Relaxed structures: W2MoS4Se2

In a sheet of W2MoS4Se2, one Se atom in 6 (next to 2 Mo and 1 W) was replaced by P or Sb. All runs used one cell of 27 atoms, in which the atoms and the in-plane lattice relaxed.

A sheet of W2MoS4Se2, relaxed in PBEsol (VASP):
27
Lattice="7.2191 6.2565 0 -9.0263 3.1282 0 0 0 16.3065" pbc="T T F"
Se 0.587 1.735 6.502
Se -5.375 3.831 6.511
Se 3.048 3.831 6.511
Se -0.015 4.863 6.502
Se 2.446 6.959 6.511
Se -0.618 7.992 6.502
S -2.396 2.783 6.694
S -2.998 5.911 6.694
S 5.426 5.911 6.694
W -1.21 1.389 8.241
Mo -4.188 2.438 8.233
W -7.203 3.479 8.21
W 1.221 3.479 8.21
W -1.813 4.517 8.241
Mo -4.79 5.566 8.233
Mo 3.634 5.566 8.233
W 0.619 6.608 8.21
W -2.415 7.645 8.241
S 0.621 1.742 9.753
S -2.397 2.783 9.801
S -5.411 3.824 9.757
S 3.013 3.824 9.757
S 0.019 4.87 9.753
S -2.999 5.911 9.801
S 5.425 5.911 9.801
S 2.411 6.953 9.757
S -0.583 7.998 9.753

P substituting for Se (next to 2 Mo and 1 W) in a sheet of W2MoS4Se2, 1 in 6, spin-polarized, relaxed in PBEsol (VASP):
27
Lattice="7.2284 6.2594 0 -9.036 3.1274 0 0 0 16.3065" pbc="T T F"
Se 0.604 1.727 6.501
Se 3.059 3.811 6.504
Se -0.013 4.865 6.489
Se 2.447 6.985 6.504
Se -0.606 8.008 6.501
P -5.389 3.83 6.64
S -2.413 2.787 6.691
S -3.013 5.903 6.691
S 5.432 5.914 6.69
W -1.213 1.393 8.235
Mo -4.205 2.456 8.24
W -7.186 3.484 8.22
W 1.223 3.483 8.199
W -1.811 4.519 8.229
Mo -4.8 5.545 8.24
Mo 3.634 5.567 8.223
W 0.621 6.607 8.199
W -2.416 7.643 8.235
S 0.619 1.754 9.743
S 3.008 3.829 9.745
S 0.02 4.871 9.738
S 2.408 6.949 9.745
S -0.581 7.988 9.743
S -2.39 2.791 9.792
S -5.414 3.825 9.792
S -2.99 5.907 9.792
S 5.43 5.913 9.784

Sb substituting for Se (next to 2 Mo and 1 W) in a sheet of W2MoS4Se2, 1 in 6, relaxed in PBEsol (VASP):
27
Lattice="7.2174 6.2545 0 -9.024 3.1269 0 0 0 16.3065" pbc="T T F"
Sb -5.36 3.833 6.16
Se 0.593 1.73 6.51
Se 3.049 3.821 6.516
Se -0.015 4.862 6.52
Se 2.444 6.966 6.516
Se -0.614 7.995 6.51
S -2.405 2.787 6.706
S -3.004 5.901 6.706
S 5.425 5.909 6.719
W -7.188 3.48 8.231
W 1.231 3.466 8.217
Mo 3.628 5.563 8.25
W 0.624 6.621 8.217
W -1.21 1.393 8.258
Mo -4.196 2.441 8.252
W -1.824 4.513 8.251
Mo -4.796 5.557 8.252
W -2.413 7.639 8.258
S 0.622 1.739 9.771
S -2.399 2.782 9.818
S -5.408 3.823 9.768
S 3.012 3.823 9.774
S 0.021 4.869 9.751
S -3.001 5.907 9.818
S 5.423 5.909 9.812
S 2.41 6.95 9.774
S -0.583 7.997 9.771
